Relaxed structures: GaAlAsSb

Biaxial strain was applied to GaAlAsSb in the (0001) plane. Positive strain is tensile. The atoms and the rest of the lattice relaxed, so that the only stress is the imposed one.

GaAlAsSb (R3m), -3% biaxial strain in the (0001) plane, relaxed in PBEsol (VASP):
{"group": "R3m", "cell": {"a": 4.046, "c": 20.812}, "sites": [["Al", "3a", 0, 0, 0.0044], ["As", "3a", 0, 0, 0.3758], ["Ga", "3a", 0, 0, 0.4934], ["Sb", "3a", 0, 0, 0.8764]]}

GaAlAsSb (R3m), -1.5% biaxial strain in the (0001) plane, relaxed in PBEsol (VASP):
{"group": "R3m", "cell": {"a": 4.109, "c": 20.645}, "sites": [["Al", "3a", 0, 0, 0.9951], ["As", "3a", 0, 0, 0.6248], ["Ga", "3a", 0, 0, 0.5059], ["Sb", "3a", 0, 0, 0.1243]]}

GaAlAsSb (R3m), +1.5% biaxial strain in the (0001) plane, relaxed in PBEsol (VASP):
{"group": "R3m", "cell": {"a": 4.234, "c": 20.332}, "sites": [["Al", "3a", 0, 0, 0.0058], ["As", "3a", 0, 0, 0.3742], ["Ga", "3a", 0, 0, 0.4954], ["Sb", "3a", 0, 0, 0.8745]]}

GaAlAsSb (R3m), +3% biaxial strain in the (0001) plane, relaxed in PBEsol (VASP):
{"group": "R3m", "cell": {"a": 4.296, "c": 20.188}, "sites": [["Al", "3a", 0, 0, 0.9937], ["As", "3a", 0, 0, 0.6262], ["Ga", "3a", 0, 0, 0.504], ["Sb", "3a", 0, 0, 0.126]]}

GaAlAsSb (R3m), +3% biaxial strain in the (0001) plane, other dimensions held, relaxed in PBEsol (VASP):
{"group": "R3m", "cell": {"a": 4.296, "c": 20.484}, "sites": [["Al", "3a", 0, 0, 0.9942], ["As", "3a", 0, 0, 0.6257], ["Ga", "3a", 0, 0, 0.5043], ["Sb", "3a", 0, 0, 0.1258]]}
